Relaxed structures: MoSeTe

In MoSeTe, one Mo atom in 8 (next to 6 Te) was replaced by In or Sb. All runs used one cell of 24 atoms, in which the atoms and the lattice relaxed.

In substituting for Mo (next to 6 Te) in MoSeTe (P-6m2), 1 in 8, relaxed in rev-vdW-DF2 (VASP):
24
Lattice="6.8071 0.0006 0 -3.403 5.8882 0 0 0 14.1748" pbc="T T T"
Te -0.003 1.969 1.6
Te 3.399 1.91 1.848
Te -1.899 4.849 2.301
Te 1.888 4.855 2.296
Se -0.001 0.034 5.449
Se 3.403 0.021 5.441
Se -1.702 2.959 5.434
Se 1.702 2.96 5.433
Mo 0 1.993 7.085
Mo 3.403 1.985 7.085
Mo -1.703 4.923 7.085
Mo 1.703 4.923 7.085
Se -0.001 0.034 8.721
Se 3.403 0.021 8.728
Se -1.702 2.959 8.736
Se 1.702 2.96 8.736
Te -1.899 4.849 11.869
Te 1.888 4.855 11.873
Te 3.399 1.91 12.321
Te -0.003 1.969 12.569
Mo -1.858 3.31 14.172
Mo 1.849 3.313 14.172
In -0.009 5.546 14.172
Mo 3.405 5.523 14.172

Sb substituting for Mo (next to 6 Te) in MoSeTe (P-6m2), 1 in 8, relaxed in rev-vdW-DF2 (VASP):
24
Lattice="6.9791 -0.0318 0 -3.5171 5.8293 0 0 0 14.128" pbc="T T T"
Mo 2.126 2.813 0.014
Mo 4.995 3.247 0.014
Mo -3.322 5.586 0.014
Sb -0.467 5.743 0.014
Te 0 2.033 1.63
Te 1.776 4.838 1.855
Te 3.616 2.03 2.188
Te -2.049 4.785 2.403
Se 1.726 2.885 5.429
Se 5.223 2.861 5.448
Se -0.037 5.796 5.441
Se 3.443 5.79 5.442
Mo -0.009 1.94 7.078
Mo 3.467 1.922 7.078
Mo 1.707 4.832 7.078
Mo -1.785 4.853 7.078
Se 1.726 2.885 8.726
Se 5.223 2.861 8.707
Se -0.037 5.796 8.714
Se 3.443 5.79 8.713
Te -2.049 4.785 11.752
Te 3.616 2.03 11.967
Te 1.776 4.838 12.3
Te 0 2.033 12.525
